Computed properties of TiCu4Al (F-43m)

TiCu4Al was derived from ScCu4Al (F-43m) by replacing Sc by Ti.

Method
We optimised the atoms and lattice with plane-wave r2SCAN in our DFT code, keeping the symmetry. For comparison we relaxed it with PBEsol (our DFT code).

Computing times, on virtual CPUs of a shared Intel Xeon server
Method | k-points | One run
r2SCAN (our DFT code) | 9×9×9 | 57 s on 1 CPU
PBEsol (our DFT code) | 9×9×9 | 46 s on 1 CPU
MS2 (GPAW) | 9×9×9 | not given
MS-B86bl (VASP) | 9×9×9 | not given
HSE06 (our DFT code) | 7×7×7 | 85 s on 4 CPUs
HSEsol (our DFT code) | 7×7×7 | 90 s on 4 CPUs
One run is the wall time to compute the 6-atom cell from scratch, at fixed geometry with those k-points, plus any analysis of its bands, orbitals and charges, which differs between methods.

The plasma energy is the unscreened one, from the bands' slopes on the Fermi surface, which was sampled on a fine grid of its own, and not on the k-mesh. It is not the plasmon's energy, which is shifted by transitions between bands. Among metals that have been measured, Drude fits to optical data mostly come within 10% of such values for simple and noble metals. They are up to about 40% lower for transition metals and their compounds, and lower still for strongly correlated ones. The resistivity is only the part that phonons cause in a perfect, ordered crystal, by the Boltzmann equation with harmonic phonons and no thermal expansion. In tests, half of 74 compounds measured 1.1 to 2 times r2SCAN's value, or 1.2 to 2.1 times PBEsol's, in part from their defects. A quarter measured more, carbides often several times as much, and a few about a third less than was computed.

Properties
Method | Formation energy (eV/atom) | Volume per atom (Å³) | Resistivity from phonons at 300 K (mean over directions), in μΩ cm | Drude plasma energy (mean over directions), in eV
r2SCAN | −0.134 | 12.96 | 47.2 | 3.25
PBEsol | −0.133 | 12.82 | 49.3 | 3.17

It has no band gap in r2SCAN, and the states at the Fermi level are mainly Ti d. It has none in HSE06 or HSEsol either.

Stability
At 0 K, r2SCAN finds no imaginary vibration in a supercell of 162 atoms.

Structure
The crystal is cubic (F-43m). Its primitive cell in fractional coordinates:
a, b, c = 4.791, 4.791, 4.791 Å; α, β, γ = 60°, 60°, 60°
Al 0.75 0.75 0.75
Ti 0 0 0
Cu 0.3749 0.8752 0.3749
Cu 0.3749 0.3749 0.8752
Cu 0.3749 0.3749 0.3749
Cu 0.8752 0.3749 0.3749